Relaxed structures: DyAgCu3Au

In DyAgCu3Au, every Ag atom was replaced by Pd, In or Hg. Each began in the structure of DyAgCu3Au, and the atoms and the lattice relaxed within its symmetry.

DyInCu3Au (Cm), held on the lattice of DyAgCu3Au, spin-polarized, relaxed in PBEsol (VASP):
{"group": "Cm", "cell": {"a": 8.778, "b": 5.07, "c": 5.137, "beta": 124.66}, "sites": [["Au", "2a", 0.126, 0.5, 0.8774], ["Cu", "2a", 0.1248, 0.5, 0.3771], ["Cu", "4b", 0.3761, 0.2487, 0.3775], ["Dy", "2a", 0.0012, 0, 0.0033], ["In", "2a", 0.2459, 0, 0.7371]]}
